Relaxed structures: Fe3CoPtNi3

One point defect at a time was put into Fe3CoPtNi3: Fe vacancy (next to 2 Co, 2 Fe, 6 Ni and 2 Pt); Fe-on-Ni antisite (site 3 of 3); Pt vacancy. The perfect cell has 32 atoms. Its lattice was held, and the atoms relaxed.

Fe3CoPtNi3 (Fmmm), spin-polarized, relaxed in r2SCAN:
{"group": "Fmmm", "cell": {"a": 6.983, "b": 7.366, "c": 14.754}, "sites": [["Co", "8i", 0, 0, 0.1283], ["Fe", "8g", 0.2274, 0, 0], ["Fe", "16j", 0.25, 0.25, 0.1294], ["Ni", "8c", 0, 0.25, 0.25], ["Ni", "8d", 0.25, 0, 0.25], ["Ni", "8h", 0, 0.2475, 0.5], ["Pt", "8i", 0, 0, 0.3755]]}

A neutral Fe vacancy (next to 2 Co, 2 Fe, 6 Ni and 2 Pt) in Fe3CoPtNi3 (Fmmm), 32-atom cell, spin-polarized, relaxed in PBEsol:
31
Lattice="0 -7.1057 0 7.1465 0 0 0 -3.5528 7.1776" pbc="T T T"
Ni 5.396 -7.078 0.017
Ni 5.324 -3.581 0.017
Co 0.023 -7.119 1.827
Pt 3.565 -7.109 1.785
Fe 1.787 -5.329 1.822
Fe 5.36 -5.329 1.798
Pt 0.008 -3.549 1.785
Co 3.55 -3.54 1.827
Fe 1.787 -1.776 1.827
Fe 5.36 -1.776 1.849
Ni 0.003 -8.874 3.599
Ni 1.783 -7.106 3.607
Ni 5.356 -7.094 3.585
Ni 3.574 -5.332 3.577
Ni 7.146 -5.326 3.577
Ni 1.79 -3.553 3.607
Ni 5.364 -3.564 3.585
Ni 3.57 -1.785 3.599
Fe 1.787 -8.882 5.372
Fe 5.36 -8.882 5.375
Co 3.604 -7.079 5.354
Pt 7.087 -7.045 5.393
Fe 1.787 -5.329 5.351
Pt 3.633 -3.614 5.393
Co 7.115 -3.58 5.354
Fe 3.656 -5.438 7.147
Fe 7.064 -5.22 7.147
Fe 0.029 -8.966 7.159
Fe 3.545 -8.798 7.159
Ni 1.817 -7.065 7.165
Ni 1.756 -3.593 7.165

A neutral Fe vacancy (next to 2 Co, 2 Fe, 6 Ni and 2 Pt) in Fe3CoPtNi3 (Fmmm), 32-atom cell, spin-polarized, relaxed in r2SCAN:
31
Lattice="0 -6.9832 0 7.3663 0 0 0 -3.4916 7.3768" pbc="T T T"
Ni 5.509 -6.924 0.018
Ni 5.54 -3.551 0.018
Pt 3.677 -6.989 1.836
Pt 0.006 -3.486 1.836
Co 0.013 -6.999 1.893
Fe 1.842 -5.237 1.923
Fe 5.525 -5.237 1.881
Co 3.67 -3.476 1.893
Fe 1.842 -1.746 1.909
Fe 5.525 -1.746 1.979
Ni 3.686 -8.733 3.718
Ni 7.363 -8.725 3.718
Ni 1.842 -6.998 3.703
Ni 5.52 -6.936 3.701
Ni 0.016 -5.241 3.658
Ni 3.667 -5.233 3.658
Ni 1.841 -3.477 3.703
Ni 5.53 -3.539 3.701
Fe 1.842 -5.237 5.449
Fe 1.842 -8.729 5.49
Fe 5.525 -8.729 5.459
Co 3.732 -6.946 5.479
Pt 7.303 -6.904 5.536
Pt 3.747 -3.571 5.536
Co 7.318 -3.529 5.479
Fe 0.065 -8.888 7.331
Fe 3.618 -8.57 7.331
Fe 3.801 -5.394 7.347
Fe 7.248 -5.08 7.347
Ni 1.831 -6.898 7.364
Ni 1.853 -3.577 7.364

A neutral Fe-on-Ni antisite (site 3 of 3) in Fe3CoPtNi3 (Fmmm), 32-atom cell, spin-polarized, relaxed in PBEsol:
{"group": "C2/m", "cell": {"a": 14.355, "b": 7.106, "c": 7.147, "beta": 90.0}, "sites": [["Co", "4i", 0.1227, 0, 0.2504], ["Co", "4i", 0.1227, 0.5, 0.7505], ["Fe", "2b", 0, 0.5, 0], ["Fe", "8j", 0.1243, 0.2501, 0.5], ["Fe", "8j", 0.1248, 0.2483, 0.9993], ["Fe", "8j", 0.2498, 0.2379, 0.2504], ["Ni", "2a", 0, 0, 0], ["Ni", "2c", 0, 0, 0.5], ["Ni", "2d", 0, 0.5, 0.5], ["Ni", "4i", 0.2495, 0.5, 0.9957], ["Ni", "4i", 0.2496, 0, 0.4948], ["Ni", "8j", 0.0002, 0.2486, 0.2501], ["Pt", "4i", 0.1255, 0, 0.7491], ["Pt", "4i", 0.1257, 0.5, 0.2505]]}

A neutral Fe-on-Ni antisite (site 3 of 3) in Fe3CoPtNi3 (Fmmm), 32-atom cell, spin-polarized, relaxed in r2SCAN:
{"group": "C2/m", "cell": {"a": 14.754, "b": 6.983, "c": 7.366, "beta": 90.0}, "sites": [["Co", "4i", 0.1221, 0, 0.25], ["Co", "4i", 0.1228, 0.5, 0.7491], ["Fe", "2b", 0, 0.5, 0], ["Fe", "8j", 0.1208, 0.2497, 0.5004], ["Fe", "8j", 0.1222, 0.248, 0.9996], ["Fe", "8j", 0.2495, 0.2289, 0.2507], ["Ni", "2a", 0, 0, 0], ["Ni", "2c", 0, 0, 0.5], ["Ni", "2d", 0, 0.5, 0.5], ["Ni", "4i", 0.2494, 0, 0.5012], ["Ni", "4i", 0.2495, 0.5, 0.0025], ["Ni", "8j", 0.0002, 0.2486, 0.251], ["Pt", "4i", 0.1254, 0, 0.7494], ["Pt", "4i", 0.1257, 0.5, 0.2518]]}

A neutral Pt vacancy in Fe3CoPtNi3 (Fmmm), 32-atom cell, spin-polarized, relaxed in PBEsol:
{"group": "Amm2", "cell": {"a": 7.147, "b": 7.106, "c": 14.355}, "sites": [["Co", "2a", 0, 0, 0.1267], ["Co", "2a", 0, 0, 0.873], ["Co", "2b", 0.5, 0, 0.3729], ["Co", "2b", 0.5, 0, 0.6283], ["Fe", "4d", 0, 0.237, 0.9989], ["Fe", "4e", 0.5, 0.2468, 0.4978], ["Fe", "8f", 0.2505, 0.2495, 0.6261], ["Fe", "8f", 0.259, 0.2405, 0.8736], ["Ni", "4c", 0.2503, 0, 0.9981], ["Ni", "4c", 0.2507, 0, 0.2509], ["Ni", "4c", 0.2538, 0, 0.7516], ["Ni", "4c", 0.2569, 0, 0.4995], ["Ni", "4d", 0, 0.2496, 0.7504], ["Ni", "4e", 0.5, 0.2437, 0.7525], ["Pt", "2a", 0, 0, 0.3758], ["Pt", "2a", 0, 0, 0.6248], ["Pt", "2b", 0.5, 0, 0.1248]]}

A neutral Pt vacancy in Fe3CoPtNi3 (Fmmm), 32-atom cell, spin-polarized, relaxed in r2SCAN:
{"group": "Amm2", "cell": {"a": 7.366, "b": 6.983, "c": 14.754}, "sites": [["Co", "2a", 0, 0, 0.1284], ["Co", "2a", 0, 0, 0.8722], ["Co", "2b", 0.5, 0, 0.3722], ["Co", "2b", 0.5, 0, 0.6304], ["Fe", "4d", 0, 0.2283, 0.9982], ["Fe", "4e", 0.5, 0.238, 0.4973], ["Fe", "8f", 0.2517, 0.2488, 0.6299], ["Fe", "8f", 0.2613, 0.2381, 0.8703], ["Ni", "4c", 0.2499, 0, 0.7502], ["Ni", "4c", 0.25, 0, 0.4994], ["Ni", "4c", 0.251, 0, 0.2515], ["Ni", "4c", 0.2535, 0, 0.9991], ["Ni", "4d", 0, 0.2499, 0.7503], ["Ni", "4e", 0.5, 0.2445, 0.7527], ["Pt", "2a", 0, 0, 0.3754], ["Pt", "2a", 0, 0, 0.6236], ["Pt", "2b", 0.5, 0, 0.1245]]}
